Relaxed structures: CsUAuTe3

Films of CsUAuTe3 with (110) faces were cut to different thicknesses. Each has the bulk's composition, and bare surfaces. Indices refer to the conventional cell of the ordered crystal (Cmcm). The in-plane lattice was held at the bulk's, and all atoms relaxed.

CsUAuTe3 (Cmcm), spin-polarized, relaxed in PBEsol:
{"group": "Cmcm", "cell": {"a": 4.319, "b": 16.909, "c": 11.141}, "sites": [["Au", "4c", 0, 0.4651, 0.25], ["Cs", "4c", 0, 0.2485, 0.75], ["Te", "4c", 0, 0.0672, 0.25], ["Te", "8f", 0, 0.3766, 0.0459], ["U", "4a", 0, 0, 0]]}

The (110) surface of CsUAuTe3 (Cmcm), 4.2 Å film, spin-polarized, relaxed in PBEsol:
12
Lattice="11.1411 0 0 0 8.7259 0 0 0 16.8877" pbc="T T F"
Cs 8.356 5.404 7.211
Te 0.453 7.188 7.172
Te 5.118 7.188 7.172
Au 2.785 8.365 7.473
Te 2.785 2.172 8.159
U 0 1.062 8.444
U 5.571 1.062 8.444
Te 8.356 8.678 8.729
Au 8.356 2.485 9.414
Te 6.023 3.662 9.716
Te 10.688 3.662 9.716
Cs 2.785 5.446 9.676

The (110) surface of CsUAuTe3 (Cmcm), 8.4 Å film, spin-polarized, relaxed in PBEsol:
24
Lattice="11.1411 0 0 0 8.7259 0 0 0 21.067" pbc="T T F"
Cs 8.356 5.319 6.802
Te 0.425 7.089 7.299
Te 5.145 7.089 7.299
Au 2.785 8.234 7.498
Te 8.356 0.322 8.133
Te 2.785 2.058 8.242
U 0.095 0.775 8.905
U 5.476 0.775 8.905
Te 6.209 3.689 9.526
Te 10.502 3.689 9.526
Cs 2.785 5.441 9.886
Au 8.356 2.084 10.244
Au 2.785 1.103 10.823
Cs 8.356 6.471 11.181
Te 0.639 8.223 11.541
Te 4.932 8.223 11.541
U 5.665 2.411 12.162
U 11.046 2.411 12.162
Te 8.356 1.128 12.825
Te 2.785 2.864 12.934
Au 8.356 3.679 13.569
Te 5.996 4.823 13.768
Te 10.716 4.823 13.768
Cs 2.785 6.593 14.265

The (110) surface of CsUAuTe3 (Cmcm), 12.5 Å film, spin-polarized, relaxed in PBEsol:
36
Lattice="11.1411 0 0 0 8.7259 0 0 0 25.2462" pbc="T T F"
Te 0.393 7.228 6.944
Te 5.178 7.228 6.944
Cs 8.356 5.163 7.127
Au 2.785 8.318 7.207
Te 2.785 2.091 8.136
Te 8.356 0.224 8.298
U 0.11 0.797 8.731
U 5.461 0.797 8.731
Cs 2.785 5.541 9.406
Te 6.097 3.521 9.942
Te 10.614 3.521 9.942
Au 8.356 2.041 10.382
Au 2.785 0.993 10.73
Cs 8.356 6.336 11.237
Te 0.603 8.15 11.309
Te 4.967 8.15 11.309
Te 2.785 3.24 12.33
U 0 2.124 12.623
U 5.571 2.124 12.623
Te 8.356 1.008 12.916
Te 6.174 4.824 13.937
Te 10.538 4.824 13.937
Cs 2.785 6.638 14.009
Au 8.356 3.255 14.516
Au 2.785 2.207 14.864
Te 0.527 0.727 15.304
Te 5.044 0.727 15.304
Cs 8.356 7.434 15.84
U 5.68 3.452 16.515
U 11.031 3.452 16.515
Te 2.785 4.025 16.948
Te 8.356 2.157 17.11
Au 8.356 4.656 18.039
Cs 2.785 7.811 18.119
Te 5.963 5.746 18.302
Te 10.748 5.746 18.302
